Crystal record: Sr2CaV2O6 (Imm2)

The starting structure is that of Sr3Fe2O6 (I4/mmm), with Fe replaced by V, and the Sr on one of its sites replaced by Ca.

VASP relaxed the atoms and the lattice in PBE+U, with PBE PAW potentials (O, Ca_pv, V_pv, Sr_sv), a 520 eV cutoff, Gaussian smearing of 0.05 eV, U = 3.25 eV on V d and 6×6×6 k-points along the computed cell's own vectors. r2SCAN was run once at that geometry, with no U, from the same starting spins. The spins are collinear and spin–orbit coupling is left out, so no moment has an orbital part. An atom's moment is the part within a sphere round it, so the atoms' moments needn't add up to the cell's. In a test, such moments on V to Ni lay typically 0.2 to 0.4 μB from measured ordered moments. In a test, a search of spin orders like the one below ended with antiparallel spins for three in four known antiferromagnets, and with parallel ones for seven in eight ferromagnets.

Computing times, on virtual CPUs of a shared Intel Xeon server
Method | k-points | Work | Runs | Total CPU time
PBE+U (VASP) | 6×6×6 | 1 cell of 11 atoms, relaxed | 20 | 13 h
r2SCAN (VASP) | 6×6×6 | 1 cell of 11 atoms, fixed geometry | 1 | 3.3 h
A total includes any relaxation, mostly from another method's geometry, and further runs for band edges, spin states, other properties or references, whose cells and meshes can differ.

The PBE+U formation energy is against the pure elements, each relaxed by the same method but with no U on V. It includes the fitted corrections of Wang et al. (2021) that the Materials Project uses: −0.687 eV for each O and −1.700 eV for each V. In a test on known compounds, such values lay typically 0.05 eV per atom from measured enthalpies, and over 0.18 in one case of ten. It doesn't show whether the crystal is stable against other compounds.

The crystal is orthorhombic, Imm2 (No. 44), with a = 3.883 Å, b = 19.795 Å, c = 3.985 Å. These and the sites are of the conventional cell, and the computed one has 11 atoms.

Element | Site | Position | Spin moment in PBE+U (μB) | Spin moment in r2SCAN (μB)
O | 4d | 0, 0.3052, 0.0127 | 0.01 | 0.03
O | 4d | 0, 0.4189, 0.5094 | 0.00 | −0.02
O | 4d | 0, 0.0755, 0.5106 | −0.01 | −0.04
Ca | 2a | 0, 0, 0.0063 | 0.01 | 0.02
V | 4d | 0, 0.4049, 0.9989 | 1.85 | 1.81
Sr | 4d | 0, 0.1815, 0.9839 | 0.01 | 0.01

Net spin moment of the 11-atom cell: PBE+U gives 4.00 μB, r2SCAN gives 4.00 μB
Formation energy: PBE+U gives −2.875 eV/atom
Volume: PBE+U gives 13.92 Å³ per atom

In PBE+U the state given has parallel spins, and a gap at the computed k-points. Its spins started with sizes of 3 μB on V. The crystal was first relaxed from a start with parallel spins, and two other patterns of signs were then tried at that geometry. The first state was taken further. The nearest other had antiparallel spins that cancel, and lay 3 meV per atom of V above it. So small a difference leaves the true order open. While the symmetry was kept, the lowest of these states had partly filled d levels and no gap. So it was relaxed again with no symmetry, which lets the d orbitals fill otherwise. That lowered it by 78 meV per atom, and gave the structure and values here. The orders weren't compared again. Any distortions of under 0.02 Å were then averaged out. The crystal started in the space group I4/mmm and ended in Imm2. That change may belong to this one state at 0 K, and need not be seen in a sample.